Relaxed structures: MgLa3Bi5

In MgLa3Bi5, one Bi atom in 20 (8-fold site) was replaced by Ge, Cd or Pb. All runs used one cell of 36 atoms, in which the atoms and the lattice relaxed.

MgLa3Bi5 (P63/mcm), relaxed in r2SCAN:
{"group": "P6_3/mcm", "cell": {"a": 9.852, "c": 6.594}, "sites": [["Bi", "4d", "1/3", "2/3", 0], ["Bi", "6g", 0, 0.2644, 0.25], ["La", "6g", 0, 0.3796, 0.75], ["Mg", "2b", 0, 0, 0]]}

MgLa3Bi5 (P63/mcm), relaxed in r2SCAN+rVV10:
{"group": "P6_3/mcm", "cell": {"a": 9.795, "c": 6.552}, "sites": [["Bi", "4d", "1/3", "2/3", 0], ["Bi", "6g", 0, 0.2648, 0.75], ["La", "6g", 0, 0.3803, 0.25], ["Mg", "2b", 0, 0, 0]]}

Ge substituting for Bi (8-fold site) in MgLa3Bi5 (P63/mcm), 1 in 20, relaxed in r2SCAN:
{"group": "P312", "cell": {"a": 9.804, "c": 13.165}, "sites": [["Bi", "1d", "1/3", "2/3", 0.5], ["Bi", "1e", "2/3", "1/3", 0], ["Bi", "1f", "2/3", "1/3", 0.5], ["Bi", "2h", "1/3", "2/3", 0.2471], ["Bi", "2i", "2/3", "1/3", 0.2475], ["Bi", "6l", 0.2651, 0.0004, 0.3743], ["Bi", "6l", 0.2687, 0.0068, 0.875], ["Ge", "1c", "1/3", "2/3", 0], ["La", "6l", 0.0008, 0.3812, 0.6255], ["La", "6l", 0.014, 0.3894, 0.1216], ["Mg", "1a", 0, 0, 0], ["Mg", "1b", 0, 0, 0.5], ["Mg", "2g", 0, 0, 0.2501]]}

Ge substituting for Bi (8-fold site) in MgLa3Bi5 (P63/mcm), 1 in 20, relaxed in PBEsol:
{"group": "P312", "cell": {"a": 9.668, "c": 12.968}, "sites": [["Bi", "1d", "1/3", "2/3", 0.5], ["Bi", "1e", "2/3", "1/3", 0], ["Bi", "1f", "2/3", "1/3", 0.5], ["Bi", "2h", "1/3", "2/3", 0.2469], ["Bi", "2i", "2/3", "1/3", 0.2475], ["Bi", "6l", 0.2685, 0.0005, 0.3741], ["Bi", "6l", 0.272, 0.0072, 0.8748], ["Ge", "1c", "1/3", "2/3", 0], ["La", "6l", 0.001, 0.3822, 0.6254], ["La", "6l", 0.0139, 0.3901, 0.1215], ["Mg", "1a", 0, 0, 0], ["Mg", "1b", 0, 0, 0.5], ["Mg", "2g", 0, 0, 0.25]]}

Ge substituting for Bi (8-fold site) in MgLa3Bi5 (P63/mcm), 1 in 20, relaxed in r2SCAN+rVV10:
{"group": "P312", "cell": {"a": 9.751, "c": 13.076}, "sites": [["Bi", "1d", "1/3", "2/3", 0.5], ["Bi", "1e", "2/3", "1/3", 0], ["Bi", "1f", "2/3", "1/3", 0.5], ["Bi", "2h", "1/3", "2/3", 0.2468], ["Bi", "2i", "2/3", "1/3", 0.2475], ["Bi", "6l", 0.2655, 0.0004, 0.3743], ["Bi", "6l", 0.2689, 0.0065, 0.8749], ["Ge", "1c", "1/3", "2/3", 0], ["La", "6l", 0.0007, 0.3817, 0.6255], ["La", "6l", 0.0133, 0.3895, 0.1215], ["Mg", "1a", 0, 0, 0], ["Mg", "1b", 0, 0, 0.5], ["Mg", "2g", 0, 0, 0.2499]]}

Ge substituting for Bi (8-fold site) in MgLa3Bi5 (P63/mcm), 1 in 20, relaxed in HSE06:
{"group": "P312", "cell": {"a": 9.771, "c": 13.092}, "sites": [["Bi", "1d", "1/3", "2/3", 0.5], ["Bi", "1e", "2/3", "1/3", 0], ["Bi", "1f", "2/3", "1/3", 0.5], ["Bi", "2h", "1/3", "2/3", 0.2481], ["Bi", "2i", "2/3", "1/3", 0.2471], ["Bi", "6l", 0.2662, 0.0008, 0.3742], ["Bi", "6l", 0.271, 0.0093, 0.8749], ["Ge", "1c", "1/3", "2/3", 0], ["La", "6l", 0.0011, 0.3816, 0.6253], ["La", "6l", 0.0165, 0.3908, 0.1216], ["Mg", "1a", 0, 0, 0], ["Mg", "1b", 0, 0, 0.5], ["Mg", "2g", 0, 0, 0.2501]]}

Cd substituting for Bi (8-fold site) in MgLa3Bi5 (P63/mcm), 1 in 20, relaxed in r2SCAN:
{"group": "P312", "cell": {"a": 9.843, "c": 13.195}, "sites": [["Bi", "1d", "1/3", "2/3", 0.5], ["Bi", "1e", "2/3", "1/3", 0], ["Bi", "1f", "2/3", "1/3", 0.5], ["Bi", "2h", "1/3", "2/3", 0.2433], ["Bi", "2i", "2/3", "1/3", 0.2553], ["Bi", "6l", 0.0133, 0.2783, 0.8782], ["Bi", "6l", 0.2637, 0.0019, 0.3739], ["Cd", "1c", "1/3", "2/3", 0], ["La", "6l", 0.0035, 0.3809, 0.6235], ["La", "6l", 0.3854, 0.0166, 0.1297], ["Mg", "1a", 0, 0, 0], ["Mg", "1b", 0, 0, 0.5], ["Mg", "2g", 0, 0, 0.2479]]}

Cd substituting for Bi (8-fold site) in MgLa3Bi5 (P63/mcm), 1 in 20, relaxed in PBEsol:
{"group": "P312", "cell": {"a": 9.695, "c": 13.015}, "sites": [["Bi", "1d", "1/3", "2/3", 0.5], ["Bi", "1e", "2/3", "1/3", 0], ["Bi", "1f", "2/3", "1/3", 0.5], ["Bi", "2h", "1/3", "2/3", 0.2439], ["Bi", "2i", "2/3", "1/3", 0.2543], ["Bi", "6l", 0.0114, 0.2798, 0.8774], ["Bi", "6l", 0.2676, 0.002, 0.3744], ["Cd", "1c", "1/3", "2/3", 0], ["La", "6l", 0.0034, 0.3824, 0.6239], ["La", "6l", 0.3853, 0.0131, 0.1288], ["Mg", "1a", 0, 0, 0], ["Mg", "1b", 0, 0, 0.5], ["Mg", "2g", 0, 0, 0.2482]]}

Cd substituting for Bi (8-fold site) in MgLa3Bi5 (P63/mcm), 1 in 20, relaxed in r2SCAN+rVV10:
{"group": "P312", "cell": {"a": 9.785, "c": 13.113}, "sites": [["Bi", "1d", "1/3", "2/3", 0.5], ["Bi", "1e", "2/3", "1/3", 0], ["Bi", "1f", "2/3", "1/3", 0.5], ["Bi", "2h", "1/3", "2/3", 0.2435], ["Bi", "2i", "2/3", "1/3", 0.2549], ["Bi", "6l", 0.0126, 0.2782, 0.878], ["Bi", "6l", 0.2643, 0.0019, 0.374], ["Cd", "1c", "1/3", "2/3", 0], ["La", "6l", 0.0033, 0.3815, 0.6237], ["La", "6l", 0.3855, 0.0152, 0.1295], ["Mg", "1a", 0, 0, 0], ["Mg", "1b", 0, 0, 0.5], ["Mg", "2g", 0, 0, 0.2479]]}

Cd substituting for Bi (8-fold site) in MgLa3Bi5 (P63/mcm), 1 in 20, relaxed in HSE06:
{"group": "P312", "cell": {"a": 9.812, "c": 13.128}, "sites": [["Bi", "1d", "1/3", "2/3", 0.5], ["Bi", "1e", "2/3", "1/3", 0], ["Bi", "1f", "2/3", "1/3", 0.5], ["Bi", "2h", "1/3", "2/3", 0.2433], ["Bi", "2i", "2/3", "1/3", 0.2558], ["Bi", "6l", 0.015, 0.2803, 0.8779], ["Bi", "6l", 0.2649, 0.0022, 0.374], ["Cd", "1c", "1/3", "2/3", 0], ["La", "6l", 0.0036, 0.3813, 0.6235], ["La", "6l", 0.3863, 0.0183, 0.1298], ["Mg", "1a", 0, 0, 0], ["Mg", "1b", 0, 0, 0.5], ["Mg", "2g", 0, 0, 0.248]]}

Pb substituting for Bi (8-fold site) in MgLa3Bi5 (P63/mcm), 1 in 20, relaxed in r2SCAN:
{"group": "P312", "cell": {"a": 9.844, "c": 13.252}, "sites": [["Bi", "1d", "1/3", "2/3", 0.5], ["Bi", "1e", "2/3", "1/3", 0], ["Bi", "1f", "2/3", "1/3", 0.5], ["Bi", "2h", "1/3", "2/3", 0.2492], ["Bi", "2i", "2/3", "1/3", 0.255], ["Bi", "6l", 0.0155, 0.2782, 0.8777], ["Bi", "6l", 0.2631, 0.0014, 0.3736], ["La", "6l", 0.0019, 0.3803, 0.6233], ["La", "6l", 0.387, 0.018, 0.1292], ["Mg", "1a", 0, 0, 0], ["Mg", "1b", 0, 0, 0.5], ["Mg", "2g", 0, 0, 0.2488], ["Pb", "1c", "1/3", "2/3", 0]]}

Pb substituting for Bi (8-fold site) in MgLa3Bi5 (P63/mcm), 1 in 20, relaxed in PBEsol:
{"group": "P312", "cell": {"a": 9.7, "c": 13.046}, "sites": [["Bi", "1d", "1/3", "2/3", 0.5], ["Bi", "1e", "2/3", "1/3", 0], ["Bi", "1f", "2/3", "1/3", 0.5], ["Bi", "2h", "1/3", "2/3", 0.2489], ["Bi", "2i", "2/3", "1/3", 0.2527], ["Bi", "6l", 0.0097, 0.2762, 0.8766], ["Bi", "6l", 0.2673, 0.0014, 0.3744], ["La", "6l", 0.0019, 0.3819, 0.6241], ["La", "6l", 0.3852, 0.0105, 0.1274], ["Mg", "1a", 0, 0, 0], ["Mg", "1b", 0, 0, 0.5], ["Mg", "2g", 0, 0, 0.2492], ["Pb", "1c", "1/3", "2/3", 0]]}

Pb substituting for Bi (8-fold site) in MgLa3Bi5 (P63/mcm), 1 in 20, relaxed in r2SCAN+rVV10:
{"group": "P312", "cell": {"a": 9.786, "c": 13.158}, "sites": [["Bi", "1d", "1/3", "2/3", 0.5], ["Bi", "1e", "2/3", "1/3", 0], ["Bi", "1f", "2/3", "1/3", 0.5], ["Bi", "2h", "1/3", "2/3", 0.2492], ["Bi", "2i", "2/3", "1/3", 0.2539], ["Bi", "6l", 0.0125, 0.2761, 0.8772], ["Bi", "6l", 0.2639, 0.0012, 0.3739], ["La", "6l", 0.0016, 0.3809, 0.6236], ["La", "6l", 0.3862, 0.0142, 0.1285], ["Mg", "1a", 0, 0, 0], ["Mg", "1b", 0, 0, 0.5], ["Mg", "2g", 0, 0, 0.2489], ["Pb", "1c", "1/3", "2/3", 0]]}

Pb substituting for Bi (8-fold site) in MgLa3Bi5 (P63/mcm), 1 in 20, relaxed in HSE06:
{"group": "P312", "cell": {"a": 9.822, "c": 13.199}, "sites": [["Bi", "1d", "1/3", "2/3", 0.5], ["Bi", "1e", "2/3", "1/3", 0], ["Bi", "1f", "2/3", "1/3", 0.5], ["Bi", "2h", "1/3", "2/3", 0.2491], ["Bi", "2i", "2/3", "1/3", 0.2574], ["Bi", "6l", 0.0226, 0.2851, 0.8783], ["Bi", "6l", 0.2633, 0.0005, 0.3733], ["La", "6l", 0.0008, 0.3796, 0.6224], ["La", "6l", 0.3897, 0.0261, 0.1303], ["Mg", "1a", 0, 0, 0], ["Mg", "1b", 0, 0, 0.5], ["Mg", "2g", 0, 0, 0.2489], ["Pb", "1c", "1/3", "2/3", 0]]}
